Relaxed structures: LaRhGe3

Films of LaRhGe3 with (100) faces were cut to different thicknesses. Each has the bulk's composition, and bare surfaces. Indices refer to the conventional cell of the ordered crystal (I4mm). The in-plane lattice was held at the bulk's, and all atoms relaxed.

The (100) surface of LaRhGe3 (I4mm), 4.4 Å film, relaxed in r2SCAN (VASP):
10
Lattice="10.0931 0 0 0 4.4335 0 0 0 15.1994" pbc="T T F"
Ge 1.535 0 6.341
Ge 6.686 0 6.285
Ge 5.172 2.217 6.566
Rh 2.64 2.217 6.68
La 9.182 2.217 6.693
La 4.136 0 8.506
Rh 7.686 0 8.519
Ge 0.125 0 8.634
Ge 1.64 2.217 8.915
Ge 6.581 2.217 8.858

The (100) surface of LaRhGe3 (I4mm), 4.4 Å film, relaxed in PBEsol (GPAW):
10
Lattice="10.0448 0 0 0 4.3987 0 0 0 15.1994" pbc="T T F"
Ge 6.675 0 6.306
Ge 1.507 0 6.358
Ge 5.149 2.199 6.538
Rh 2.632 2.199 6.654
La 9.132 2.199 6.738
La 4.109 0 8.462
Rh 7.654 0 8.545
Ge 0.127 0 8.661
Ge 6.529 2.199 8.842
Ge 1.652 2.199 8.894

The (100) surface of LaRhGe3 (I4mm), 6.6 Å film, relaxed in r2SCAN (VASP):
15
Lattice="10.0931 0 0 0 4.4335 0 0 0 17.3987" pbc="T T F"
Ge 1.627 0 6.432
Ge 6.693 0 6.387
Ge 5.13 2.217 6.444
Rh 2.666 2.217 6.64
La 9.23 2.217 6.658
La 4.21 0 8.699
Rh 7.643 0 8.699
Ge 10.071 0 8.699
Ge 1.512 2.217 8.699
Ge 6.563 2.217 8.699
La 9.23 2.217 10.74
Rh 2.666 2.217 10.759
Ge 1.627 0 10.967
Ge 6.693 0 11.011
Ge 5.13 2.217 10.955

The (100) surface of LaRhGe3 (I4mm), 6.6 Å film, relaxed in PBEsol (GPAW):
15
Lattice="10.0448 0 0 0 4.3987 0 0 0 17.3987" pbc="T T F"
Ge 6.67 0 6.398
Ge 5.1 2.199 6.448
Ge 1.611 0 6.45
Rh 2.657 2.199 6.64
La 9.176 2.199 6.687
La 4.198 0 8.699
Rh 7.612 0 8.699
Ge 10.027 0 8.699
Ge 1.51 2.199 8.699
Ge 6.529 2.199 8.699
La 9.176 2.199 10.712
Rh 2.657 2.199 10.759
Ge 1.611 0 10.948
Ge 6.67 0 11.001
Ge 5.1 2.199 10.951

The (100) surface of LaRhGe3 (I4mm), 8.8 Å film, relaxed in r2SCAN (VASP):
20
Lattice="10.0931 0 0 0 4.4335 0 0 0 19.5981" pbc="T T F"
Ge 1.623 0 6.386
Ge 6.697 0 6.356
Ge 5.122 2.217 6.398
Rh 2.679 2.217 6.634
La 9.264 2.217 6.68
Ge 6.588 2.217 8.637
La 4.21 0 8.655
Rh 7.649 0 8.688
Ge 10.072 0 8.699
Ge 1.572 2.217 8.721
Ge 6.618 0 10.877
Rh 2.603 2.217 10.91
Ge 5.025 2.217 10.899
La 9.257 2.217 10.943
Ge 1.542 0 10.961
La 4.218 0 12.918
Rh 7.725 0 12.964
Ge 0.075 0 13.2
Ge 1.65 2.217 13.242
Ge 6.67 2.217 13.212

The (100) surface of LaRhGe3 (I4mm), 8.8 Å film, relaxed in PBEsol (GPAW):
20
Lattice="10.0448 0 0 0 4.3987 0 0 0 19.5981" pbc="T T F"
Ge 1.602 0 6.416
Ge 6.672 0 6.383
Ge 5.093 2.199 6.411
Rh 2.67 2.199 6.642
La 9.21 2.199 6.719
Ge 6.555 2.199 8.647
La 4.192 0 8.669
Rh 7.621 0 8.699
Ge 10.029 0 8.709
Ge 1.568 2.199 8.724
Ge 6.59 0 10.874
Rh 2.598 2.199 10.899
Ge 5.007 2.199 10.89
La 9.214 2.199 10.929
Ge 1.532 0 10.951
La 4.187 0 12.88
Rh 7.692 0 12.956
Ge 0.071 0 13.187
Ge 1.649 2.199 13.215
Ge 6.625 2.199 13.183
